Ag2CdGeSSe3 (Amm2)

This crystal was built from Ag2HgGeSSe3 (Cm) by replacing Hg by Cd, then rearranging the S and Se atoms into a pattern of space group Amm2.

How was it computed?
We optimised the atoms and lattice with plane-wave HSE06 in VASP, keeping the symmetry. For comparison we relaxed it with r2SCAN (VASP) and the machine-learned potential PET-OMAD-S.

Computing times, on virtual CPUs of a shared Intel Xeon server
Method | k-points | One run
HSE06 (VASP) | 2×2×2 | 4.8 min on 12 CPUs
r2SCAN (VASP) | 4×4×3 | 3.8 min on 4 CPUs
PET-OMAD-S | n/a | under 1 s on 1 CPU
One run is the wall time to compute the 16-atom cell from scratch, at fixed geometry with those k-points, plus any analysis of its bands, orbitals and charges, which differs between methods. Semilocal runs correct the energies, forces and stresses of HSE06 (VASP) for a coarse k-mesh, and a single run's time leaves them out.

The formation energy's elemental references include the S8 molecule. The HSE06 k-mesh is coarse, which can put its gap about 0.05 eV off.

Where are the atoms?
data_Ag2CdGeSSe3
_symmetry_space_group_name_H-M 'Amm2'
_symmetry_Int_Tables_number 38
_cell_length_a 8.191
_cell_length_b 8.292
_cell_length_c 12.132
_cell_angle_alpha 90
_cell_angle_beta 90
_cell_angle_gamma 90
loop_
_atom_site_label
_atom_site_fract_x
_atom_site_fract_y
_atom_site_fract_z
S1 0.2773 0 0.8679
Se1 0.227 0 0.381
Ge1 0.5 0 0.7593
Ge2 0 0 0.2601
Se2 0 0.2263 0.1407
Se3 0.5 0.2711 0.1416
Ag1 0.2516 0.2341 0.0021
Cd1 0 0 0.7577
Cd2 0.5 0 0.2613

What does the calculation predict?
Band gap (eV): HSE06 gives 1.05, r2SCAN gives 0.39
Formation energy (eV/atom): HSE06 gives −0.410, r2SCAN gives −0.380, PET-OMAD-S gives −0.274
Volume per atom (Å³): HSE06 gives 25.75, r2SCAN gives 25.51, PET-OMAD-S gives 24.76
Bulk modulus (GPa): PET-OMAD-S gives 56

In HSE06 the valence edge is mainly Se p and Ag d. Local-orbital PBEsol in the program SIESTA disagrees on the band gap, giving 0.00 eV. PBEsol in the program VASP disagrees on the band gap, giving 0.00 eV.

What is known of its stability?
At 0 K, PET-OMAD-S finds no imaginary vibration at the zone centre. In HSE06 another ordering, of space group Cm, lies 2 meV/atom lower.